Relaxed structures: Ba2Ti2O5

One point defect at a time was put into Ba2Ti2O5: Ba-on-Ti antisite; Ba vacancy (8-fold site). The perfect cell has 36 atoms. Its lattice was held, and the atoms relaxed.

A neutral Ba-on-Ti antisite in Ba2Ti2O5 (P4/mmm), 36-atom cell, relaxed in r2SCAN:
36
Lattice="7.942 0 0 0 -7.942 0 -3.971 3.971 -8.1763" pbc="T T T"
O -1.985 2.194 -8.162
Ti 1.986 -1.936 -6.398
O 1.986 -3.901 -6.252
Ti 1.986 2.084 -6.337
O -1.985 0.07 -6.191
O 1.986 0.155 -6.23
Ti -1.985 1.828 -6.166
O -0.052 2.208 -6.209
O 4.024 2.208 -6.209
Ba -1.985 -2.583 -6.034
O 0.277 -1.9 -5.768
O 3.695 -1.9 -5.768
O -1.985 -5.709 -4.253
Ba 0.034 0.112 -4.152
Ba 3.938 0.112 -4.152
Ba 0.172 -3.992 -4.007
Ba 3.8 -3.992 -4.007
O 0.014 -5.9 -2.151
O 3.958 -5.9 -2.151
Ti 5.957 -5.867 -2.216
O 5.957 -3.887 -2.184
O 0.034 -1.92 -2.165
O 3.938 -1.92 -2.165
O 1.986 0.045 -2.234
O 5.957 0.063 -2.233
O 1.986 -3.868 -2.086
Ti 5.957 -1.967 -2.101
Ti 1.986 -5.956 -2.01
Ti 1.986 -1.916 -1.893
O 1.986 -5.934 -0.179
Ba 4.094 0.012 -0.243
Ba 7.82 0.012 -0.243
O 5.957 -5.874 -0.114
Ba -0.006 -3.928 -0.07
Ba 3.978 -3.928 -0.07
O 5.957 -1.911 -0.119

A neutral Ba-on-Ti antisite in Ba2Ti2O5 (P4/mmm), 36-atom cell, relaxed in PBEsol:
36
Lattice="7.9056 0 0 0 -7.9056 0 -3.9528 3.9528 -8.0508" pbc="T T T"
O -1.976 2.191 -8.045
Ti 1.977 -1.92 -6.274
Ti 1.977 2.073 -6.235
O 1.977 -3.887 -6.139
O -1.976 0.059 -6.096
O 1.977 0.143 -6.123
Ti -1.976 1.819 -6.079
O -0.043 2.186 -6.112
O 3.997 2.186 -6.112
Ba -1.976 -2.574 -5.922
O 0.259 -1.891 -5.665
O 3.695 -1.891 -5.665
O -1.976 -5.669 -4.187
Ba 0.036 0.119 -4.093
Ba 3.918 0.119 -4.093
Ba 0.174 -3.978 -3.95
Ba 3.779 -3.978 -3.95
Ti 5.93 -5.836 -2.182
O 5.93 -3.866 -2.159
O 0.031 -1.909 -2.151
O 3.923 -1.909 -2.151
O 1.977 0.048 -2.212
O 5.93 0.061 -2.21
O 0.016 -5.872 -2.116
O 3.937 -5.872 -2.116
O 1.977 -3.858 -2.057
Ti 5.93 -1.95 -2.069
Ti 1.977 -5.922 -1.978
Ti 1.977 -1.899 -1.887
O 1.977 -5.908 -0.155
Ba 4.078 0.011 -0.237
Ba 7.782 0.011 -0.237
O 5.93 -5.849 -0.114
Ba -0.007 -3.911 -0.074
Ba 3.961 -3.911 -0.074
O 5.93 -1.905 -0.126

A neutral Ba vacancy (8-fold site) in Ba2Ti2O5 (P4/mmm), 36-atom cell, relaxed in r2SCAN:
{"group": "I4/mmm", "cell": {"a": 7.942, "c": 16.353}, "sites": [["Ba", "2a", 0, 0, 0], ["Ba", "4c", 0, 0.5, 0], ["Ba", "4d", 0, 0.5, 0.25], ["Ba", "4e", 0, 0, 0.2481], ["O", "8f", 0.25, 0.25, 0.25], ["O", "16n", 0, 0.2501, 0.1203], ["O", "16n", 0, 0.253, 0.3758], ["Ti", "16m", 0.2455, 0.2455, 0.3689]]}

A neutral Ba vacancy (8-fold site) in Ba2Ti2O5 (P4/mmm), 36-atom cell, relaxed in PBEsol:
{"group": "I4/mmm", "cell": {"a": 7.906, "c": 16.102}, "sites": [["Ba", "2a", 0, 0, 0], ["Ba", "4c", 0, 0.5, 0], ["Ba", "4d", 0, 0.5, 0.25], ["Ba", "4e", 0, 0, 0.2491], ["O", "8f", 0.25, 0.25, 0.25], ["O", "16n", 0, 0.2499, 0.1196], ["O", "16n", 0, 0.253, 0.3767], ["Ti", "16m", 0.246, 0.246, 0.3696]]}
